Relaxed structures: SrAl2HfO6

In SrAl2HfO6, every Sr atom was replaced by Ba or Pb. Each began in the structure of SrAl2HfO6, and the atoms and the lattice relaxed within its symmetry.

BaAl2HfO6 (I-42m), held on the lattice of SrAl2HfO6, relaxed in PBEsol (VASP):
{"group": "I-42m", "cell": {"a": 5.186, "c": 7.478}, "sites": [["Al", "4d", 0, 0.5, 0.25], ["Ba", "2b", 0, 0, 0.5], ["Hf", "2a", 0, 0, 0], ["O", "4c", 0, 0.5, 0], ["O", "8i", 0.1854, 0.1854, 0.7898]]}
